HfZrTi6N8 (P2/m)

This crystal was derived from ZrTi3N4 (R-3m; itself made from TiN by substitution) by replacing 50% of the Zr by Hf in an ordered pattern.

How was it computed?
r2SCAN: meta-GGA DFT (VASP), gave the structure
PBE: plane-wave DFT (Quantum ESPRESSO), relaxed for itself
PET-MAD-S 1.6: machine-learned potential, relaxed for itself

Computing times, on virtual CPUs of a shared server
Method | k-points | One run
r2SCAN (VASP) | 11×6×3 | not given
r2SCAN (GPAW) | 11×6×3 | 19 min on 8 CPUs
PBE (Quantum ESPRESSO) | 11×6×3 | not given
r2SCAN+rVV10 (VASP) | 11×6×3 | not given
PET-MAD-S 1.6 | n/a | under 1 s on 1 CPU
One run is the wall time to compute the 16-atom cell from scratch, at fixed geometry with those k-points, plus any analysis of its bands, orbitals and charges, which differs between methods.

The density of states is a broadened average over interpolated bands, and can be 20% or more from the value at the Fermi level itself.

What does the calculation predict?
Formation energy (eV/atom): r2SCAN gives −1.948, PBE gives −1.710, PET-MAD-S 1.6 gives −1.954
Volume per atom (Å³): r2SCAN gives 10.11, PBE gives 10.19, PET-MAD-S 1.6 gives 10.13
Bulk modulus (GPa): PET-MAD-S 1.6 gives 243
Density of states within 0.4 eV of E_F (states/eV per atom): r2SCAN gives 0.39, PBE gives 0.41

It has no band gap in r2SCAN, and the states at the Fermi level are mainly Ti d.

What is known of its stability?
At 0 K, PET-MAD-S 1.6 finds no imaginary vibration in a supercell of 64 atoms.

Where are the atoms?
The crystal is monoclinic (P2/m). Its primitive cell in POSCAR format:
HfZrTi6N8
1.0
3.0606 0 0
0 -5.302 -0.0034
0 1.7611 -9.9687
N Ti Hf Zr
8 6 1 1
Direct
0.5 0.1257 0.8791
0 0.6268 0.8789
0 0.8831 0.6349
0.5 0.3738 0.6372
0 0.1169 0.3651
0.5 0.6262 0.3628
0.5 0.8743 0.1209
0 0.3732 0.1211
0 0 0
0.5 0.5 0
0 0.2533 0.7586
0.5 0.7511 0.7575
0 0.7467 0.2414
0.5 0.2489 0.2425
0.5 0 0.5
0 0.5 0.5